Magnetic moments of Li3CrB2O6 (P21/c)

The starting structure is that of Li3ScB2O6 (P21/c), with Sc replaced by Cr.

VASP relaxed the atoms and the lattice in PBE+U, with PBE PAW potentials (Li_sv, B, O, Cr_pv), a 520 eV cutoff, Gaussian smearing of 0.05 eV, U = 3.7 eV on Cr d and 6×4×3 k-points along the computed cell's own vectors. r2SCAN was run once at that geometry, with no U, from the same starting spins. Its potential for Cr has the 3p shell in the core. The spins are collinear and spin–orbit coupling is left out, so no moment has an orbital part. An atom's moment is the part within a sphere round it, so the atoms' moments needn't add up to the cell's. In a test, such moments on V to Ni lay typically 0.2 to 0.4 μB from measured ordered moments. In a test, a search of spin orders like the one below ended with antiparallel spins for three in four known antiferromagnets, and with parallel ones for seven in eight ferromagnets.

Computing times, on virtual CPUs of a shared Intel Xeon server
Method | k-points | Work | Runs | Total CPU time
PBE+U (VASP) | 6×4×3 | 1 cell of 24 atoms, relaxed | 3 | 49 min
r2SCAN (VASP) | 6×4×3 | 1 cell of 24 atoms, fixed geometry | 1 | 48 min
A total includes any relaxation, mostly from another method's geometry, and further runs for band edges, spin states, other properties or references, whose cells and meshes can differ.

The PBE+U formation energy is against the pure elements, each relaxed by the same method but with no U on Cr. It includes the fitted corrections of Wang et al. (2021) that the Materials Project uses: −0.687 eV for each O and −1.999 eV for each Cr. In a test on known compounds, such values lay typically 0.05 eV per atom from measured enthalpies, and over 0.18 in one case of ten. It doesn't show whether the crystal is stable against other compounds.

Property | Method and value
Net spin moment of the 24-atom cell | PBE+U gives 6.00 μB, r2SCAN gives 6.00 μB
Formation energy | PBE+U gives −2.626 eV/atom
Volume | PBE+U gives 9.27 Å³ per atom

In PBE+U the state given has parallel spins, and a gap at the computed k-points. Its spins started with sizes of 4 μB on Cr. The crystal was first relaxed from a start with parallel spins, and one other pattern of signs was then tried at that geometry. The first state is the one given. The other had antiparallel spins that cancel, and lay 3 meV per atom of Cr above it. So small a difference leaves the true order open. The relaxation kept the symmetry of the atoms and their starting spins. Any distortions of under 0.02 Å were then averaged out.

The crystal is monoclinic, P21/c (No. 14), with a = 4.767 Å, b = 5.790 Å, c = 9.310 Å, β = 120.1°. These and the sites are of the conventional cell, and the computed one has 24 atoms.

Element | Site | Position | Spin moment in PBE+U (μB) | Spin moment in r2SCAN (μB)
Li | 4e | 0.6847, 0.2542, 0.2010 | 0.00 | 0.00
Li | 2c | 0, 0, 1/2 | 0.00 | 0.00
B | 4e | 0.3832, 0.2070, 0.3704 | 0.01 | 0.01
O | 4e | 0.3574, 0.0954, 0.2321 | −0.01 | −0.01
O | 4e | 0.3076, 0.7604, 0.0000 | 0.00 | 0.00
O | 4e | 0.1162, 0.2451, 0.3884 | −0.01 | 0.00
Cr | 2a | 0, 0, 0 | 2.94 | 2.89